Relaxed structures: AlBN2

In strained AlBN2, one Al atom in 8 (site 1 of 2) was replaced by Mg, Si or Sc. All runs used one cell of 32 atoms, in which the atoms and the lattice normal to the strained plane relaxed.

AlBN2 (P3m1), under -2% of biaxial strain in the (0001) plane (on the ordered crystal's own axes), relaxed in PBEsol (VASP):
{"group": "P3m1", "cell": {"a": 2.785, "c": 9.41}, "sites": [["Al", "1a", 0, 0, 0.7345], ["Al", "1c", "2/3", "1/3", 0.0135], ["B", "1a", 0, 0, 0.2561], ["B", "1c", "2/3", "1/3", 0.4778], ["N", "1a", 0, 0, 0.0947], ["N", "1a", 0, 0, 0.5334], ["N", "1c", "2/3", "1/3", 0.3129], ["N", "1c", "2/3", "1/3", 0.8171]]}

Mg substituting for Al (site 1 of 2) in AlBN2 (P3m1), under -2% of biaxial strain in the (0001) plane (on the ordered crystal's own axes), 1 in 8, spin-polarized, relaxed in PBEsol (VASP):
{"group": "P3m1", "cell": {"a": 5.57, "c": 9.527}, "sites": [["Al", "1b", "1/3", "2/3", 0.9881], ["Al", "3d", 0.3342, 0.1671, 0.985], ["Al", "3d", 0.5006, 0.0012, 0.2652], ["B", "1a", 0, 0, 0.7441], ["B", "1b", "1/3", "2/3", 0.5213], ["B", "3d", 0.3285, 0.1643, 0.5248], ["B", "3d", 0.5001, 0.0002, 0.7438], ["Mg", "1a", 0, 0, 0.2765], ["N", "1a", 0, 0, 0.4804], ["N", "1a", 0, 0, 0.9029], ["N", "1b", "1/3", "2/3", 0.1831], ["N", "1b", "1/3", "2/3", 0.6856], ["N", "3d", 0.0011, 0.5005, 0.4666], ["N", "3d", 0.002, 0.501, 0.903], ["N", "3d", 0.336, 0.168, 0.6883], ["N", "3d", 0.3431, 0.1716, 0.1758]]}

Si substituting for Al (site 1 of 2) in AlBN2 (P3m1), under -2% of biaxial strain in the (0001) plane (on the ordered crystal's own axes), 1 in 8, spin-polarized, relaxed in PBEsol (VASP):
{"group": "P3m1", "cell": {"a": 5.57, "c": 9.418}, "sites": [["Al", "1b", "1/3", "2/3", 0.9866], ["Al", "3d", 0.0023, 0.5011, 0.269], ["Al", "3d", 0.3337, 0.1669, 0.9861], ["B", "1a", 0, 0, 0.7431], ["B", "1b", "1/3", "2/3", 0.524], ["B", "3d", 0.001, 0.5005, 0.7436], ["B", "3d", 0.3389, 0.1695, 0.5215], ["N", "1a", 0, 0, 0.4577], ["N", "1a", 0, 0, 0.9042], ["N", "1b", "1/3", "2/3", 0.182], ["N", "1b", "1/3", "2/3", 0.6874], ["N", "3d", 0.0002, 0.5001, 0.9042], ["N", "3d", 0.3232, 0.1616, 0.1858], ["N", "3d", 0.3317, 0.1659, 0.6856], ["N", "3d", 0.5005, 0.001, 0.4682], ["Si", "1a", 0, 0, 0.2629]]}

Sc substituting for Al (site 1 of 2) in AlBN2 (P3m1), under -2% of biaxial strain in the (0001) plane (on the ordered crystal's own axes), 1 in 8, relaxed in PBEsol (VASP):
{"group": "P3m1", "cell": {"a": 5.57, "c": 9.556}, "sites": [["Al", "1b", "1/3", "2/3", 0.9869], ["Al", "3d", 0.3345, 0.1673, 0.9821], ["Al", "3d", 0.5007, 0.0014, 0.2635], ["B", "1a", 0, 0, 0.7446], ["B", "1b", "1/3", "2/3", 0.5217], ["B", "3d", 0.3298, 0.1649, 0.5274], ["B", "3d", 0.5002, 0.0003, 0.7443], ["N", "1a", 0, 0, 0.4871], ["N", "1a", 0, 0, 0.9032], ["N", "1b", "1/3", "2/3", 0.1832], ["N", "1b", "1/3", "2/3", 0.6856], ["N", "3d", 0.0014, 0.5007, 0.4662], ["N", "3d", 0.0026, 0.5013, 0.9034], ["N", "3d", 0.3373, 0.1687, 0.6895], ["N", "3d", 0.3439, 0.172, 0.1741], ["Sc", "1a", 0, 0, 0.2762]]}
